LaPd2Sb (R-3m)

LaPd2Sb was built from SrPd2Sb (R-3m) by replacing Sr by La.

Our DFT code relaxed the cell in r2SCAN, with our DFT code's soft PAW datasets, plane waves to 500 eV, Gaussian smearing of 0.1 eV. A copy was also relaxed with the hybrid HSE06 (our DFT code).

Computing times, on virtual CPUs of a shared AMD EPYC server
Method | k-points | One run
r2SCAN (our DFT code) | 10×10×10 | 46 s on 1 CPU
revTPSS (VASP) | 10×10×10 | not given
HSE06 (our DFT code) | 8×8×8 | 35 s on 4 CPUs
One run is the wall time to compute the 4-atom cell from scratch, at fixed geometry with those k-points, plus any analysis of its bands, orbitals and charges, which differs between methods.

The plasma energy is the unscreened one, from the bands' slopes on the Fermi surface, which was sampled on a fine grid of its own, and not on the k-mesh. It is not the plasmon's energy, which is shifted by transitions between bands. Among metals that have been measured, Drude fits to optical data mostly come within 10% of such values for simple and noble metals. They are up to about 40% lower for transition metals and their compounds, and lower still for strongly correlated ones. The mean over directions is a root mean square. The resistivity is only the part that phonons cause in a perfect, ordered crystal, by the Boltzmann equation with harmonic phonons and no thermal expansion. In tests, half of 74 compounds measured 1.1 to 2 times r2SCAN's value, or 1.2 to 2.1 times PBEsol's, in part from their defects. A quarter measured more, carbides often several times as much, and a few about a third less than was computed. The mean over directions is the inverse of the mean conductivity, and is near a polycrystal's value. HSE06 tends to make a metal's bands too wide and its moments too large, so a GGA is often nearer to measurement.

The crystal is trigonal (R-3m). Its primitive cell in POSCAR format:
LaPd2Sb
1.0
-4.6434 0 0
2.3217 -4.0213 0
2.3217 1.3404 4.8006
La Pd Sb
1 2 1
Direct
0 0 0
0.4195 0.2097 0.6292
0.5805 0.7903 0.3708
0 0.5 0.5

Formation energy (eV/atom): r2SCAN gives −0.928, HSE06 gives −1.095
Volume per atom (Å³): r2SCAN gives 22.41, HSE06 gives 22.26
Resistivity from phonons at 300 K (mean over directions), in μΩ cm: r2SCAN gives 28.2
Drude plasma energy (mean over directions), in eV: r2SCAN gives 4.51

It has no band gap in r2SCAN. It has none in HSE06 either.

At 0 K, r2SCAN finds no imaginary vibration in a supercell of 256 atoms.